Tetragonal Hf6ZrTiRh4 from first principles

Hf6ZrTiRh4 was derived from Hf3ZrRh2 (P4mm) by replacing 50% of the Zr by Ti in an ordered pattern.

How was it computed?
Structure relaxed by r2SCAN in our DFT code. Relaxed separately: the hybrid HSE06 (our DFT code) and PBEsol (our DFT code).

Computing times, on virtual CPUs of a shared AMD EPYC server
Method | k-points | One run
r2SCAN (our DFT code) | 7×7×7 | 4.3 min on 1 CPU
PBEsol (our DFT code) | 7×7×7 | 2.5 min on 1 CPU
mBEEF (VASP) | 7×7×7 | not given
LAK (VASP) | 7×7×7 | not given
HSE06 (our DFT code) | 7×7×7 | 1.9 min on 16 CPUs
HISS (our DFT code) | 7×7×7 | 98 s on 16 CPUs
One run is the wall time to compute the 12-atom cell from scratch, at fixed geometry with those k-points, plus any analysis of its bands, orbitals and charges, which differs between methods.

HSE06 tends to make a metal's bands too wide and its moments too large, so a GGA is often nearer to measurement. The density of states is a broadened average over interpolated bands, and can be 20% or more from the value at the Fermi level itself.

Where are the atoms?
The crystal is tetragonal (I4mm). Its primitive cell in extended XYZ format, in Å:
12
Lattice="-3.2345 3.2345 0 -3.2345 -3.2345 0 3.2345 0 10.4791" pbc="T T T"
Ti -1.617 -1.617 8.501
Zr -1.617 1.617 8.468
Rh 0 0 6.89
Rh -3.234 0 6.89
Rh -1.617 -1.617 1.553
Rh -1.617 1.617 1.583
Hf -3.235 0 10.421
Hf 0 0 10.421
Hf 0 0 3.231
Hf -3.234 0 3.231
Hf -1.617 -1.617 5.255
Hf -1.617 1.617 5.229

What is known of its stability?
At 0 K, r2SCAN finds no imaginary vibration at the zone centre. Its r2SCAN energy of mixing from Hf3ZrRh2 and Hf3TiRh2 in the P4mm structure is +7 meV/atom.

What does the calculation predict?
Property | r2SCAN | HSE06 | PBEsol
Formation energy (eV/atom) | −0.624 | −0.698 | −0.587
Volume per atom (Å³) | 18.27 | 18.31 | 17.83
Bulk modulus (GPa) | n/a | n/a | 159
Density of states within 0.4 eV of E_F (states/eV per atom) | 0.72 | 0.53 | 0.78
Shear modulus (GPa) | n/a | n/a | 65
Debye temperature from elasticity (K) | n/a | n/a | 290

It has no band gap in r2SCAN, and the states at the Fermi level are mainly Hf d and Rh d. It has none in HSE06 or HISS either. The machine-learned potential PET-MAD-S 1.6 disagrees on the shear modulus, giving 46 GPa.